Relaxed structures: Ge3Sn

In Ge3Sn, one Ge atom in 27 (next to 1 Ge and 3 Sn) was replaced by Al or Mn. All runs used one cell of 36 atoms, in which the atoms and the lattice relaxed.

Al substituting for Ge (next to 1 Ge and 3 Sn) in Ge3Sn (P3m1), 1 in 27, relaxed in PBEsol:
{"group": "R3m", "cell": {"a": 12.435, "c": 20.726}, "sites": [["Al", "3a", 0, 0, 0.8069], ["Ge", "3a", 0, 0, 0.1377], ["Ge", "3a", 0, 0, 0.257], ["Ge", "3a", 0, 0, 0.4703], ["Ge", "3a", 0, 0, 0.5895], ["Ge", "3a", 0, 0, 0.9252], ["Ge", "9b", 0.1096, 0.5548, 0.2934], ["Ge", "9b", 0.1105, 0.5552, 0.961], ["Ge", "9b", 0.1107, 0.2213, 0.9626], ["Ge", "18c", 0.0007, 0.3347, 0.5896], ["Ge", "18c", 0.0008, 0.3359, 0.4705], ["Sn", "9b", 0.1096, 0.2192, 0.7541], ["Sn", "9b", 0.11, 0.555, 0.0896], ["Sn", "9b", 0.11, 0.555, 0.7569]]}

Mn substituting for Ge (next to 1 Ge and 3 Sn) in Ge3Sn (P3m1), 1 in 27, spin-polarized, relaxed in PBEsol:
{"group": "R3m", "cell": {"a": 12.352, "c": 20.847}, "sites": [["Ge", "3a", 0, 0, 0.2615], ["Ge", "3a", 0, 0, 0.4715], ["Ge", "3a", 0, 0, 0.5901], ["Ge", "3a", 0, 0, 0.8021], ["Ge", "3a", 0, 0, 0.9205], ["Ge", "9b", 0.11, 0.555, 0.6249], ["Ge", "9b", 0.11, 0.555, 0.2939], ["Ge", "9b", 0.1109, 0.2218, 0.298], ["Ge", "18c", 0.0013, 0.3319, 0.256], ["Ge", "18c", 0.0018, 0.328, 0.1374], ["Mn", "3a", 0, 0, 0.148], ["Sn", "9b", 0.1033, 0.2065, 0.0847], ["Sn", "9b", 0.109, 0.5545, 0.0916], ["Sn", "9b", 0.1093, 0.5547, 0.4222]]}
